Relaxed structures: Ga2AlN3

The amount of Sn in Ga2AlN3 was varied, by putting it in place of one Al atom (site 2 of 2) in cells of 36 and 24 atoms. In each cell the atoms and the lattice relaxed.

Sn substituting for Al (site 2 of 2) in Ga2AlN3 (P3m1), 16.7% Sn, relaxed in PBE (VASP):
{"group": "P31m", "cell": {"a": 5.578, "c": 15.691}, "sites": [["Al", "2b", "1/3", "2/3", 0.3301], ["Al", "3c", 0, 0.6593, 0.1642], ["Ga", "1a", 0, 0, 0.0033], ["Ga", "1a", 0, 0, 0.6653], ["Ga", "2b", "1/3", "2/3", 0.0006], ["Ga", "2b", "1/3", "2/3", 0.6682], ["Ga", "3c", 0, 0.6598, 0.5001], ["Ga", "3c", 0, 0.6682, 0.8344], ["N", "1a", 0, 0, 0.1333], ["N", "1a", 0, 0, 0.4656], ["N", "1a", 0, 0, 0.792], ["N", "2b", "1/3", "2/3", 0.127], ["N", "2b", "1/3", "2/3", 0.453], ["N", "2b", "1/3", "2/3", 0.7941], ["N", "3c", 0, 0.6302, 0.2865], ["N", "3c", 0, 0.6636, 0.6258], ["N", "3c", 0, 0.6684, 0.9609], ["Sn", "1a", 0, 0, 0.3287]]}

Sn substituting for Al (site 2 of 2) in Ga2AlN3 (P3m1), 25% Sn, spin-polarized, relaxed in PBE (VASP):
24
Lattice="1.6063 -2.7822 0 1.6063 2.7822 0 0 0 31.861" pbc="T T T"
N 1.606 0.927 1.744
Al 0 0 2.293
N 0 0 4.205
Sn 1.606 0.927 5.302
N 1.606 0.927 7.655
Ga 0 0 8.281
N 0 0 10.269
Ga 1.606 0.927 10.905
N 1.606 0.927 12.89
Ga 0 0 13.527
N 0 0 15.513
Ga 1.606 0.927 16.153
N 1.606 0.927 18.144
Al 0 0 18.704
N 0 0 20.614
Al 1.606 0.927 21.183
N 1.606 0.927 23.094
Ga 0 0 23.742
N 0 0 25.727
Ga 1.606 0.927 26.363
N 1.606 0.927 28.349
Ga 0 0 28.986
N 0 0 30.972
Ga 1.606 0.927 31.612
